Relaxed structures from a DFT study of interstitial Pd in In2O3 (Ia-3)

They can include metastable forms and reference structures, such as a clean host or a free molecule. Learned potentials proposed many of the starting structures, and made any amorphous part.

A periodic cell (In64O96Pd), relaxed in r2SCAN:
161
Lattice="-10.1568 -10.1568 0 -10.1568 0 -10.1568 0 -10.1568 -10.1568" pbc="T T T"
O -11.538 -11.535 -19.4
O -14.262 -13.802 -18.973
O -16.577 -16.203 -18.885
In -13.051 -15.237 -17.774
In -12.339 -10.214 -17.764
In -15.236 -12.695 -17.423
In -10.193 -7.583 -17.445
Pd -9.685 -10.683 -16.929
O -8.595 -8.944 -16.932
O -16.58 -14.27 -16.663
O -11.348 -11.933 -16.678
O -16.091 -18.897 -16.577
O -14.254 -16.661 -16.579
O -13.918 -11.116 -16.633
O -18.893 -16.552 -16.18
O -13.841 -13.918 -16.199
O -11.635 -8.779 -16.155
In -7.556 -7.951 -15.29
In -12.69 -17.438 -15.239
In -15.241 -15.253 -15.24
In -17.772 -13.044 -15.239
In -12.759 -12.416 -15.179
In -10.152 -5.083 -15.222
In -10.389 -9.942 -14.746
O -16.642 -16.589 -14.27
O -13.782 -18.982 -14.25
O -11.589 -13.919 -14.226
O -13.818 -8.81 -14.241
O -8.741 -11.471 -14.132
O -11.122 -16.675 -13.902
O -16.199 -13.825 -13.899
O -14.305 -11.58 -13.882
O -11.138 -6.513 -13.883
O -13.892 -16.216 -13.81
O -18.963 -14.272 -13.803
O -8.822 -14.266 -13.832
O -6.401 -9.191 -13.823
O -9.099 -8.61 -13.841
O -11.591 -11.215 -13.671
In -15.215 -17.787 -13.034
In -10.128 -12.739 -12.987
In -12.353 -15.259 -12.685
In -17.416 -15.248 -12.708
In -2.864 -10.169 -12.689
In -12.358 -5.072 -12.705
In -13.112 -10.149 -12.649
In -7.903 -10.148 -12.648
In -10.147 -17.774 -12.358
In -15.235 -12.721 -12.351
In -5.086 -12.697 -12.362
In -10.145 -7.57 -12.304
O -11.483 -19.349 -11.588
O -8.819 -16.193 -11.588
O -13.888 -14.276 -11.575
O -16.556 -11.131 -11.604
O -6.394 -11.129 -11.555
O -11.48 -9.185 -11.623
O -8.787 -6.049 -11.577
O -11.125 -13.827 -11.472
O -19.33 -11.586 -11.538
O -14.267 -8.706 -11.487
O -4.1 -8.744 -11.485
O -6.038 -6.518 -11.499
O -11.116 -3.666 -11.518
O -9.181 -11.588 -11.448
O -11.58 -16.588 -11.125
O -16.646 -13.917 -11.131
O -6.509 -13.89 -11.126
O -13.81 -11.515 -11.115
O -3.648 -11.505 -11.131
O -8.722 -8.818 -11.108
O -11.587 -6.418 -11.126
In -7.618 -17.425 -10.154
In -5.087 -15.227 -10.155
In -17.75 -12.365 -10.2
In -15.209 -10.161 -10.176
In -10.155 -10.164 -10.152
In -12.683 -7.959 -10.155
In -2.532 -7.977 -10.152
In -10.138 -5.106 -10.19
In -5.063 -5.099 -10.155
In -12.7 -2.898 -10.187
In -10.158 -15.24 -10.149
In -12.691 -13.05 -10.145
In -7.612 -12.357 -10.133
In -5.056 -10.172 -10.137
In -7.593 -7.287 -10.144
O -8.729 -13.897 -9.176
O -11.582 -11.501 -9.187
O -16.585 -8.791 -9.241
O -6.486 -8.828 -9.18
O -13.809 -6.414 -9.202
O -3.643 -6.44 -9.178
O -8.708 -3.769 -9.228
O -8.705 -0.931 -8.872
O -9.195 -16.646 -8.823
O -14.26 -13.831 -8.812
O -16.131 -11.61 -8.846
O -6.045 -11.589 -8.807
O -11.114 -8.731 -8.831
O -0.985 -8.736 -8.817
O -9.172 -6.516 -8.822
O -11.528 -4.205 -8.811
O -11.495 -14.269 -8.718
O -8.816 -11.126 -8.71
O -13.867 -9.191 -8.742
O -3.722 -9.219 -8.712
O -6.401 -6.06 -8.726
In -10.189 -2.718 -8.068
In -10.152 -12.7 -7.955
In -15.202 -7.604 -7.981
In -5.061 -7.637 -7.951
In -17.257 -10.156 -7.694
In -7.966 -15.237 -7.611
In -12.344 -10.161 -7.62
In -7.274 -10.16 -7.609
In -7.938 -5.105 -7.609
In -2.887 -5.079 -7.614
In -10.152 -7.619 -7.28
In -5.06 -2.556 -7.264
O -13.876 -11.139 -6.508
O -8.817 -9.188 -6.507
O -11.498 -6.045 -6.514
O -1.35 -6.032 -6.496
O -6.431 -4.086 -6.503
O -9.191 -13.808 -6.409
O -11.119 -11.583 -6.421
O -6.053 -8.727 -6.413
O -4.137 -6.483 -6.416
O -9.185 -3.71 -6.446
O -11.58 -8.817 -6.06
O -6.508 -11.497 -6.044
O -8.735 -6.434 -6.049
O -3.652 -3.743 -6.037
O -6.473 -1.332 -6.048
In -12.682 -12.358 -5.084
In -15.197 -10.169 -5.066
In -10.152 -10.158 -5.087
In -5.088 -10.147 -5.074
In -7.624 -7.959 -5.076
In -2.588 -7.232 -5.071
In -10.166 -5.082 -5.082
In -5.11 -5.051 -5.075
In -7.674 -2.815 -5.1
O -8.723 -11.497 -4.13
O -6.516 -6.407 -4.11
O -1.42 -3.743 -4.116
O -11.488 -11.13 -3.662
O -9.189 -8.736 -3.744
O -3.76 -6.025 -3.651
O -6.082 -3.623 -3.749
O -4.09 -1.438 -3.733
O -6.421 -9.173 -3.648
In -10.149 -12.698 -2.898
In -5.094 -7.599 -2.879
In -7.956 -10.161 -2.551
In -7.283 -5.064 -2.547
O -3.746 -4.113 -1.435
O -6.054 -6.488 -1.343
O -8.716 -8.803 -0.984
In -10.139 -10.156 -0.022

A periodic cell (In64O96Pd, charge +1, atomic moments summing to 1 μB), relaxed in r2SCAN:
161
Lattice="-10.1568 -10.1568 0 -10.1568 0 -10.1568 0 -10.1568 -10.1568" pbc="T T T"
O -11.601 -11.505 -19.342
Pd -19.098 -18.942 -19.041
O -14.262 -13.804 -18.966
O -16.595 -16.205 -18.935
In -13.045 -15.237 -17.769
In -12.356 -10.151 -17.751
In -15.241 -12.701 -17.43
In -10.244 -7.55 -17.222
O -16.579 -14.289 -16.672
O -13.892 -11.134 -16.664
O -16.195 -18.898 -16.562
O -14.281 -16.661 -16.579
O -11.133 -11.569 -16.567
O -8.782 -9.27 -16.493
O -18.892 -16.583 -16.164
O -13.818 -13.897 -16.201
O -11.603 -8.815 -16.147
In -15.211 -20.306 -15.207
In -12.7 -17.431 -15.246
In -15.238 -15.24 -15.231
In -17.767 -13.052 -15.249
In -12.705 -12.362 -15.225
In -10.171 -10.181 -15.161
In -7.616 -7.979 -15.176
In -10.156 -5.056 -15.195
O -13.807 -18.962 -14.258
O -16.661 -16.58 -14.257
O -11.582 -13.897 -14.263
O -13.808 -8.825 -14.261
O -8.726 -11.517 -14.225
O -11.129 -16.656 -13.91
O -16.208 -13.817 -13.895
O -14.273 -11.582 -13.893
O -11.127 -6.502 -13.876
O -13.893 -16.206 -13.813
O -18.965 -14.264 -13.805
O -8.825 -14.276 -13.817
O -11.512 -11.148 -13.781
O -6.407 -9.196 -13.78
O -9.199 -8.734 -13.835
In -15.231 -17.765 -13.026
In -10.157 -12.711 -13.017
In -17.432 -15.237 -12.687
In -12.355 -15.24 -12.7
In -13.053 -10.162 -12.68
In -7.963 -10.158 -12.663
In -2.903 -10.157 -12.713
In -12.357 -5.08 -12.683
In -10.126 -17.765 -12.413
In -15.235 -12.705 -12.355
In -5.082 -12.685 -12.349
In -10.168 -7.615 -12.319
O -11.514 -19.319 -11.623
O -8.795 -16.173 -11.6
O -13.895 -14.273 -11.58
O -16.581 -11.131 -11.583
O -6.415 -11.129 -11.568
O -11.518 -9.188 -11.567
O -8.82 -6.038 -11.571
O -11.131 -13.825 -11.49
O -19.314 -11.632 -11.541
O -9.194 -11.59 -11.477
O -14.298 -8.732 -11.495
O -4.101 -8.728 -11.493
O -6.05 -6.502 -11.491
O -11.124 -3.636 -11.495
O -11.554 -16.597 -11.147
O -16.661 -13.892 -11.119
O -6.504 -13.891 -11.127
O -13.826 -11.503 -11.115
O -3.637 -11.489 -11.123
O -8.744 -8.818 -11.092
O -11.594 -6.408 -11.107
In -7.5 -17.344 -10.332
In -10.165 -15.247 -10.159
In -5.059 -15.202 -10.153
In -12.699 -13.044 -10.156
In -17.759 -12.348 -10.152
In -15.252 -10.164 -10.156
In -5.071 -10.157 -10.151
In -12.719 -7.958 -10.156
In -2.543 -7.94 -10.165
In -10.157 -5.062 -10.152
In -5.084 -5.077 -10.155
In -12.709 -2.899 -10.158
In -7.622 -12.364 -10.147
In -10.17 -10.164 -10.143
In -7.622 -7.274 -10.148
O -8.736 -13.926 -9.182
O -11.593 -11.508 -9.179
O -16.712 -8.809 -9.2
O -6.493 -8.816 -9.193
O -13.828 -6.415 -9.184
O -3.651 -6.412 -9.19
O -8.74 -3.698 -9.176
O -9.229 -16.69 -8.797
O -14.271 -13.808 -8.815
O -16.215 -11.578 -8.779
O -6.042 -11.588 -8.82
O -11.152 -8.733 -8.818
O -0.994 -8.716 -8.778
O -9.194 -6.485 -8.819
O -11.502 -14.284 -8.729
O -8.821 -11.149 -8.727
O -13.934 -9.185 -8.732
O -3.714 -9.181 -8.734
O -6.421 -6.044 -8.729
O -11.502 -4.098 -8.724
O -8.823 -0.93 -8.738
In -10.163 -12.711 -7.958
In -15.257 -7.611 -7.958
In -5.078 -7.618 -7.965
In -10.17 -2.533 -7.941
In -7.967 -15.257 -7.616
In -12.371 -10.157 -7.625
In -7.275 -10.164 -7.632
In -7.964 -5.07 -7.621
In -2.897 -5.073 -7.619
In -17.366 -10.243 -7.478
In -10.167 -7.615 -7.289
In -5.059 -2.558 -7.258
O -13.898 -11.123 -6.499
O -8.82 -9.185 -6.545
O -11.507 -6.048 -6.511
O -6.427 -4.107 -6.503
O -9.191 -13.83 -6.418
O -11.135 -11.591 -6.423
O -6.042 -8.742 -6.436
O -4.113 -6.505 -6.42
O -1.38 -5.995 -6.436
O -9.191 -3.641 -6.417
O -6.503 -11.507 -6.055
O -11.597 -8.818 -6.062
O -8.742 -6.411 -6.064
O -3.65 -3.742 -6.04
O -6.452 -1.381 -5.975
In -12.694 -12.351 -5.079
In -10.161 -10.158 -5.113
In -5.072 -10.164 -5.095
In -7.618 -7.957 -5.119
In -10.166 -5.077 -5.092
In -5.086 -5.079 -5.087
In -7.629 -2.895 -5.061
In -2.572 -7.257 -5.037
O -8.739 -11.511 -4.143
O -6.509 -6.421 -4.129
O -1.439 -3.737 -4.1
O -9.196 -8.734 -3.816
O -6.407 -9.187 -3.694
O -6.037 -3.645 -3.743
O -4.101 -1.43 -3.733
O -11.491 -11.117 -3.649
O -3.748 -6.036 -3.647
In -10.162 -12.713 -2.918
In -5.075 -7.63 -2.917
In -7.931 -10.178 -2.619
In -7.257 -5.046 -2.577
O -5.967 -6.438 -1.405
O -3.737 -4.094 -1.429
O -8.666 -8.8 -1.159
In -0.161 -0.182 -0.231

A periodic cell (In64O96Pd, charge +3, atomic moments summing to 1 μB), relaxed in r2SCAN:
161
Lattice="-10.1568 -10.1568 0 -10.1568 0 -10.1568 0 -10.1568 -10.1568" pbc="T T T"
O -11.625 -11.559 -19.329
Pd -19.083 -19.041 -19.088
O -14.273 -13.821 -18.967
O -16.589 -16.228 -18.931
In -13.052 -15.253 -17.767
In -12.361 -10.189 -17.745
In -15.248 -12.707 -17.435
In -10.284 -7.523 -17.234
O -16.573 -14.295 -16.674
O -13.904 -11.143 -16.664
O -8.829 -9.225 -16.692
O -16.212 -18.913 -16.575
O -14.291 -16.67 -16.57
O -11.126 -11.576 -16.582
O -18.902 -16.584 -16.21
O -13.821 -13.905 -16.211
O -11.62 -8.814 -16.191
In -17.771 -13.052 -15.255
In -12.708 -17.441 -15.246
In -15.236 -15.236 -15.226
In -12.721 -12.374 -15.223
In -10.182 -10.178 -15.202
In -7.617 -7.965 -15.214
O -13.823 -18.969 -14.268
O -16.677 -16.578 -14.279
O -11.592 -13.905 -14.273
O -8.742 -11.505 -14.27
O -13.815 -8.84 -14.263
O -11.147 -16.665 -13.902
O -16.22 -13.82 -13.9
O -14.287 -11.589 -13.896
O -9.199 -8.734 -13.919
O -11.131 -6.518 -13.903
O -13.906 -16.218 -13.811
O -18.972 -14.276 -13.823
O -8.841 -14.277 -13.814
O -11.521 -11.142 -13.81
O -6.431 -9.198 -13.813
In -15.257 -17.77 -13.04
In -10.173 -12.708 -13.037
In -17.445 -15.249 -12.7
In -12.372 -15.237 -12.711
In -13.065 -10.175 -12.689
In -7.968 -10.174 -12.69
In -2.936 -10.17 -12.735
In -12.366 -5.09 -12.698
In -10.163 -17.76 -12.395
In -15.239 -12.717 -12.365
In -5.094 -12.695 -12.359
In -10.177 -7.629 -12.35
O -11.556 -19.322 -11.627
O -8.8 -16.19 -11.608
O -13.905 -14.282 -11.584
O -19.318 -11.647 -11.568
O -16.597 -11.12 -11.572
O -6.423 -11.143 -11.588
O -11.531 -9.194 -11.585
O -8.836 -6.052 -11.587
O -11.135 -13.837 -11.5
O -9.199 -11.605 -11.493
O -14.328 -8.742 -11.486
O -4.138 -8.74 -11.505
O -6.072 -6.511 -11.503
O -11.13 -3.638 -11.5
O -11.558 -16.606 -11.122
O -16.673 -13.901 -11.135
O -6.52 -13.907 -11.124
O -13.841 -11.511 -11.117
O -3.637 -11.496 -11.125
O -8.759 -8.832 -11.125
O -11.612 -6.418 -11.134
In -7.476 -17.297 -10.355
In -10.171 -15.254 -10.177
In -12.705 -13.055 -10.168
In -17.756 -12.358 -10.18
In -7.633 -12.384 -10.156
In -15.263 -10.184 -10.162
In -10.186 -10.18 -10.161
In -5.08 -10.175 -10.162
In -12.736 -7.96 -10.173
In -2.585 -7.939 -10.202
In -7.631 -7.29 -10.163
In -10.169 -5.077 -10.174
In -5.101 -5.088 -10.167
In -12.736 -2.938 -10.17
O -8.731 -14.01 -9.18
O -11.607 -11.518 -9.182
O -16.949 -8.844 -9.166
O -6.482 -8.829 -9.198
O -13.841 -6.43 -9.185
O -3.668 -6.421 -9.194
O -8.764 -3.643 -9.166
O -9.173 -16.929 -8.848
O -14.276 -13.811 -8.833
O -16.235 -11.592 -8.781
O -6.05 -11.596 -8.829
O -3.641 -9.17 -8.755
O -0.814 -8.831 -8.805
O -11.188 -8.747 -8.827
O -9.206 -6.482 -8.829
O -8.835 -0.795 -8.825
O -11.494 -14.312 -8.738
O -8.831 -11.186 -8.739
O -14.016 -9.186 -8.729
O -6.439 -6.054 -8.742
O -11.514 -4.139 -8.738
In -10.179 -12.728 -7.955
In -5.092 -7.623 -7.967
In -15.262 -7.6 -7.934
In -10.211 -2.585 -7.935
In -7.938 -15.262 -7.602
In -12.389 -10.165 -7.629
In -7.29 -10.177 -7.634
In -7.972 -5.088 -7.62
In -2.919 -5.074 -7.631
In -17.323 -10.303 -7.445
In -10.183 -7.625 -7.298
In -5.056 -2.584 -7.261
O -13.912 -11.129 -6.517
O -8.833 -9.194 -6.53
O -11.516 -6.065 -6.511
O -1.396 -5.983 -6.451
O -6.434 -4.119 -6.512
O -9.19 -13.841 -6.43
O -11.145 -11.604 -6.421
O -6.052 -8.754 -6.439
O -4.121 -6.515 -6.428
O -9.197 -3.66 -6.418
O -6.513 -11.515 -6.066
O -11.604 -8.833 -6.06
O -8.756 -6.429 -6.062
O -3.657 -3.752 -6.046
O -6.446 -1.41 -5.951
In -12.701 -12.362 -5.089
In -10.173 -10.167 -5.104
In -5.091 -10.175 -5.095
In -7.627 -7.966 -5.115
In -10.177 -5.094 -5.09
In -5.093 -5.09 -5.092
In -7.641 -2.92 -5.06
In -2.59 -7.265 -5.044
In -0.009 -5.056 -5.049
In -5.052 -0.004 -5.047
O -8.741 -11.512 -4.148
O -6.519 -6.43 -4.13
O -1.454 -3.751 -4.111
O -6.424 -9.192 -3.679
O -9.187 -8.751 -3.735
O -3.753 -6.045 -3.658
O -6.043 -3.656 -3.748
O -4.108 -1.45 -3.746
O -11.496 -11.126 -3.639
In -10.171 -12.737 -2.946
In -5.074 -7.638 -2.93
In -7.945 -10.19 -2.606
In -7.262 -5.044 -2.593
O -5.951 -6.434 -1.419
O -3.751 -4.106 -1.449
O -8.759 -8.813 -1.008
In -0.282 -0.3 -0.315
In -5.053 -5.047 -0.005

A periodic cell (In64O96Pd, charge +4), relaxed in r2SCAN:
161
Lattice="-10.1568 -10.1568 0 -10.1568 0 -10.1568 0 -10.1568 -10.1568" pbc="T T T"
In -20.288 -20.288 -20.288
O -11.577 -11.471 -19.352
O -14.253 -13.802 -19.103
O -16.581 -16.209 -18.896
In -13.024 -15.262 -17.795
In -12.354 -10.15 -17.774
In -15.234 -12.703 -17.459
In -10.14 -7.628 -17.444
O -16.582 -14.262 -16.678
O -13.902 -11.124 -16.672
O -8.82 -9.192 -16.656
O -16.208 -18.898 -16.581
O -14.262 -16.678 -16.581
O -11.143 -11.575 -16.579
O -13.82 -13.907 -16.262
O -18.896 -16.582 -16.209
O -11.581 -8.805 -16.213
In -15.252 -15.252 -15.252
In -17.795 -13.025 -15.262
In -12.701 -12.368 -15.254
In -12.703 -17.46 -15.234
In -10.175 -10.155 -15.242
In -7.62 -7.965 -15.242
In -10.149 -5.109 -15.247
O -13.801 -19.103 -14.252
O -16.678 -16.582 -14.261
O -11.566 -13.907 -14.273
O -8.75 -11.488 -14.266
O -13.835 -8.708 -14.238
O -11.123 -16.672 -13.902
O -16.262 -13.82 -13.906
O -14.274 -11.566 -13.906
O -9.191 -8.724 -13.909
O -11.129 -6.522 -13.872
O -13.906 -16.262 -13.819
O -19.104 -14.253 -13.801
O -8.708 -14.239 -13.835
O -11.516 -11.127 -13.826
O -6.409 -9.223 -13.813
In -15.262 -17.795 -13.024
In -10.176 -12.692 -13.043
In -12.367 -15.254 -12.701
In -17.46 -15.234 -12.703
In -13.043 -10.177 -12.691
In -2.835 -10.155 -12.662
In -8.004 -10.136 -12.708
In -12.176 -5.241 -12.54
In -10.149 -17.774 -12.353
In -15.254 -12.701 -12.368
In -10.123 -7.666 -12.331
In -5.241 -12.54 -12.176
O -11.471 -19.352 -11.578
O -8.804 -16.214 -11.581
O -13.907 -14.274 -11.566
O -16.58 -11.144 -11.574
O -11.505 -9.199 -11.589
O -8.835 -6.036 -11.593
O -11.126 -13.827 -11.516
O -19.352 -11.578 -11.47
O -9.198 -11.59 -11.505
O -6.484 -11.022 -11.517
O -14.266 -8.751 -11.487
O -4.101 -8.741 -11.504
O -6.073 -6.516 -11.49
O -11.146 -3.668 -11.49
O -11.574 -16.581 -11.144
O -16.673 -13.903 -11.124
O -6.522 -13.873 -11.128
O -13.827 -11.516 -11.125
O -3.667 -11.491 -11.146
O -8.733 -8.821 -11.114
O -11.517 -6.485 -11.021
In -10.154 -15.243 -10.175
In -12.692 -13.044 -10.176
In -15.242 -10.175 -10.153
In -10.165 -10.166 -10.165
In -2.522 -7.955 -10.173
In -7.621 -7.274 -10.159
In -5.1 -5.08 -10.16
In -12.661 -2.835 -10.154
In -7.628 -17.444 -10.14
In -5.108 -15.247 -10.149
In -17.774 -12.354 -10.149
In -7.665 -12.332 -10.122
In -5.076 -10.114 -10.124
In -12.708 -8.005 -10.135
In -10.124 -5.076 -10.113
O -8.724 -13.909 -9.19
O -11.59 -11.506 -9.197
O -16.657 -8.82 -9.191
O -6.524 -8.818 -9.185
O -13.813 -6.409 -9.223
O -3.66 -6.421 -9.231
O -8.744 -3.723 -9.181
O -9.192 -16.657 -8.82
O -11.488 -14.266 -8.75
O -16.213 -11.581 -8.804
O -6.035 -11.593 -8.835
O -11.114 -8.734 -8.82
O -0.974 -8.718 -8.816
O -9.185 -6.525 -8.818
O -14.239 -13.836 -8.707
O -8.82 -11.115 -8.733
O -13.909 -9.19 -8.723
O -3.723 -9.181 -8.744
O -6.414 -6.035 -8.702
O -11.504 -4.1 -8.739
O -8.816 -0.975 -8.717
In -10.136 -12.709 -8.004
In -5.085 -7.652 -8.024
In -15.242 -7.62 -7.963
In -10.173 -2.521 -7.954
In -12.332 -10.123 -7.664
In -8.025 -5.086 -7.651
In -2.846 -5.131 -7.686
In -7.965 -15.243 -7.62
In -7.274 -10.159 -7.621
In -17.444 -10.141 -7.627
In -10.159 -7.622 -7.274
In -5.106 -2.515 -7.275
O -11.02 -11.518 -6.483
O -13.872 -11.131 -6.522
O -8.817 -9.185 -6.524
O -4.075 -6.543 -6.495
O -11.49 -6.074 -6.515
O -1.353 -6.023 -6.482
O -6.497 -4.076 -6.542
O -9.223 -13.814 -6.409
O -6.035 -8.702 -6.413
O -9.231 -3.66 -6.42
O -6.515 -11.491 -6.073
O -11.592 -8.836 -6.035
O -8.702 -6.415 -6.035
O -6.482 -1.353 -6.021
O -3.773 -3.734 -5.857
In -5.408 -5.409 -5.408
In -12.539 -12.178 -5.241
In -15.246 -10.15 -5.107
In -5.08 -10.161 -5.099
In -10.113 -10.124 -5.076
In -7.651 -8.025 -5.085
In -2.513 -7.277 -5.105
In -10.16 -5.1 -5.08
In -7.686 -2.847 -5.129
O -8.739 -11.504 -4.1
O -6.543 -6.496 -4.075
O -1.741 -3.767 -4.078
O -3.733 -5.858 -3.772
Pd -3.833 -3.834 -3.833
O -4.078 -1.74 -3.766
O -11.49 -11.147 -3.667
O -6.42 -9.23 -3.659
O -9.181 -8.744 -3.723
O -5.858 -3.773 -3.731
In -10.154 -12.662 -2.835
In -5.13 -7.686 -2.845
In -7.954 -10.173 -2.521
In -7.276 -5.106 -2.513
O -3.766 -4.079 -1.741
O -6.021 -6.482 -1.351
O -8.717 -8.816 -0.974

A periodic cell (In32O48Pd), relaxed in r2SCAN:
81
Lattice="0 0 -10.1568 0 10.1568 0 10.1568 0 0" pbc="T T T"
In 7.607 2.206 -10.142
In 5.086 5.104 -10.141
In 10.119 5.107 -10.148
In 7.585 7.273 -10.139
In 2.545 7.94 -10.117
In 5.07 10.152 -10.146
O 3.679 1.354 -9.231
O 6.485 3.744 -9.178
O 1.414 6.406 -9.191
O 8.69 8.814 -9.169
Pd 1.335 1.4 -8.89
O 9.13 1.458 -8.773
O 6.029 6.505 -8.799
O 4.126 8.729 -8.781
O 6.408 0.97 -8.723
O 0.836 3.807 -8.737
O 3.718 4.126 -8.747
O 8.768 6.065 -8.709
O 1.341 9.039 -8.657
In 5.046 2.53 -7.966
In 10.126 7.583 -7.923
In 7.95 0.013 -7.596
In 2.161 5.08 -7.61
In 7.246 5.072 -7.603
In 2.912 10.051 -7.512
In 5.083 7.596 -7.247
In 10.084 2.604 -7.132
O 3.716 6.028 -6.501
O 6.415 9.182 -6.492
O 1.358 0.866 -6.353
O 4.111 1.397 -6.419
O 6.017 3.639 -6.417
O 8.763 4.149 -6.434
O 0.944 6.49 -6.383
O 9.152 8.723 -6.397
O 8.699 1.348 -6.007
O 1.407 3.731 -5.995
O 6.486 6.406 -6.025
O 3.691 8.769 -5.982
In 5.1 0.001 -5.067
In 2.524 2.167 -5.056
In 5.053 5.059 -5.079
In 2.521 7.253 -5.068
In 7.601 7.949 -5.06
In 7.582 2.891 -5.045
In 10.143 5.084 -5.036
In 10.123 10.13 -5.033
O 6.506 1.335 -4.088
O 3.639 3.722 -4.105
O 8.71 6.413 -4.084
O 1.416 8.783 -4.087
O 0.931 1.42 -3.751
O 3.756 0.954 -3.657
O 9.168 3.654 -3.717
O 4.108 6.502 -3.739
O 6.043 8.726 -3.723
O 6.398 4.113 -3.643
O 1.329 6.043 -3.637
O 8.801 9.169 -3.613
In 5.074 2.527 -2.885
In 10.144 7.594 -2.874
In 2.89 5.105 -2.558
In 2.212 10.131 -2.57
In 7.941 5.071 -2.521
In 7.253 10.152 -2.525
In 0.012 2.54 -2.201
In 5.066 7.619 -2.189
O 8.801 0.966 -1.42
O 4.163 3.712 -1.378
O 1.334 4.162 -1.433
O 6.409 6.056 -1.418
O 3.733 9.168 -1.406
O 6.038 1.429 -1.332
O 9.157 6.518 -1.323
O 0.979 8.686 -1.338
O 1.506 1.369 -1.147
O 8.723 3.731 -0.971
O 3.652 6.419 -0.962
O 6.496 8.819 -0.957
In 2.606 3.018 -0.119
In 10.052 10.01 -0.112

A periodic cell (In32O48Pd), relaxed in r2SCAN:
81
Lattice="0 0 -10.1568 0 10.1568 0 10.1568 0 0" pbc="T T T"
In 7.533 2.173 -10.096
In 5.093 5.093 -10.117
In 10.12 5.087 -10.115
In 7.601 7.281 -10.14
In 2.502 7.98 -10.132
In 10.133 10.121 -10.087
O 3.605 1.369 -9.21
O 6.49 3.747 -9.157
O 1.409 6.441 -9.141
O 8.705 8.796 -9.145
O 9.136 1.413 -8.797
O 0.926 3.647 -8.794
O 6.053 6.509 -8.789
O 4.096 8.745 -8.82
O 6.361 0.955 -8.712
O 3.719 4.125 -8.724
O 8.797 6.042 -8.71
O 1.312 9.167 -8.693
In 5.045 2.561 -7.973
In 10.138 7.583 -7.917
In 2.174 5.081 -7.61
In 7.286 5.073 -7.586
In 2.874 10.142 -7.646
In 7.918 10.143 -7.602
In 10.122 2.529 -7.271
In 5.06 7.619 -7.275
O 1.327 0.942 -6.535
O 4.142 1.375 -6.472
O 8.821 4.101 -6.467
O 3.726 6.063 -6.503
O 6.402 9.164 -6.486
O 6.038 3.65 -6.432
O 0.94 6.462 -6.375
O 9.155 8.699 -6.408
O 8.7 1.316 -6.05
O 1.435 3.702 -6.085
O 3.629 8.815 -6.054
O 6.504 6.418 -6.042
In 2.599 2.136 -5.22
In 7.57 2.868 -5.094
In 5.091 5.102 -5.09
In 2.515 7.28 -5.084
In 7.616 7.928 -5.056
In 5.063 10.127 -5.077
In 10.128 10.102 -5.113
In 0.043 4.997 -4.989
O 3.752 3.73 -4.222
O 6.468 1.33 -4.107
O 8.745 6.386 -4.093
O 1.399 8.799 -4.106
O 3.697 0.952 -3.694
O 0.841 1.282 -3.746
O 9.053 3.594 -3.713
O 4.144 6.568 -3.732
O 6.033 8.719 -3.736
O 6.394 4.129 -3.649
O 1.368 6.097 -3.614
O 8.78 9.171 -3.635
Pd 1.681 3.249 -3.097
In 5.04 2.561 -2.902
In 10.137 7.61 -2.862
In 2.138 0.018 -2.534
In 7.924 5.079 -2.527
In 3.01 5.287 -2.457
In 7.202 10.131 -2.549
In 5.09 7.67 -2.158
In 9.824 2.35 -2.129
O 6.409 6.064 -1.409
O 3.693 9.226 -1.429
O 8.679 0.839 -1.316
O 5.995 1.439 -1.349
O 4.152 3.719 -1.341
O 9.153 6.497 -1.32
O 0.936 8.729 -1.316
O 1.477 4.398 -1.214
O 1.317 1.344 -0.915
O 8.673 3.709 -0.92
O 3.73 6.518 -0.883
O 6.472 8.833 -0.935
In 5.026 0.026 -0.008
In 2.5 2.923 -0.022

A periodic cell (In32O48Pd, charge +1, atomic moments summing to 1 μB), relaxed in r2SCAN:
81
Lattice="0 0 -10.1568 0 10.1568 0 10.1568 0 0" pbc="T T T"
In 2.546 2.875 -10.132
In 7.615 7.256 -10.133
In 2.556 7.936 -10.133
In 0.058 10.098 -10.089
In 5.072 10.132 -10.13
In 7.671 2.131 -9.992
O 3.657 1.325 -9.175
O 6.509 3.712 -9.197
O 1.416 6.407 -9.19
O 8.73 8.781 -9.151
O 0.954 3.642 -8.822
O 8.816 6.018 -8.751
O 6.03 6.495 -8.826
O 4.11 8.729 -8.801
O 6.415 0.933 -8.694
O 9.236 1.373 -8.742
O 3.732 4.104 -8.734
O 1.362 9.146 -8.688
In 5.056 2.524 -7.971
In 10.147 7.592 -7.946
In 2.184 5.075 -7.63
In 7.256 5.098 -7.643
In 2.887 10.146 -7.592
In 7.973 10.124 -7.582
In 0.017 2.538 -7.253
In 5.08 7.63 -7.277
O 1.339 0.96 -6.488
O 5.993 3.692 -6.483
O 8.813 4.13 -6.529
O 3.709 6.076 -6.537
O 6.413 9.204 -6.473
O 4.117 1.423 -6.4
O 0.962 6.494 -6.423
O 9.198 8.728 -6.397
O 6.498 6.44 -6.073
O 8.72 1.352 -6.028
O 1.415 3.74 -6.047
O 3.655 8.815 -6.033
In 7.556 2.932 -5.232
In 10.149 0.004 -5.062
In 2.526 2.189 -5.09
In 0 5.089 -5.095
In 5.012 5.123 -5.136
In 2.515 7.286 -5.092
In 7.613 7.965 -5.09
In 5.062 10.14 -5.057
O 6.492 1.387 -4.093
O 3.599 3.76 -4.127
O 8.753 6.447 -4.142
O 1.422 8.82 -4.104
O 6.367 4.234 -3.789
O 3.724 0.96 -3.656
O 0.981 1.412 -3.723
O 9.171 3.668 -3.724
O 1.322 6.04 -3.657
O 4.074 6.527 -3.747
O 6.05 8.725 -3.72
O 8.822 9.171 -3.642
In 4.954 2.567 -2.909
In 0.024 7.619 -2.875
In 7.923 5.218 -2.602
Pd 7.617 2.54 -2.529
In 2.865 5.102 -2.54
In 7.301 10.012 -2.467
In 2.208 10.121 -2.526
In 0.119 2.497 -2.155
In 5.048 7.604 -2.192
O 1.35 4.105 -1.41
O 6.404 6.05 -1.425
O 3.749 9.18 -1.41
O 8.861 0.829 -1.281
O 6.055 1.393 -1.343
O 4.092 3.653 -1.342
O 9.179 6.497 -1.348
O 0.997 8.695 -1.32
O 8.742 3.677 -0.972
O 3.65 6.401 -0.963
O 1.474 1.305 -0.938
O 6.476 8.773 -0.926
In 0.01 5.082 -0.009
In 5.078 5.061 -0.002
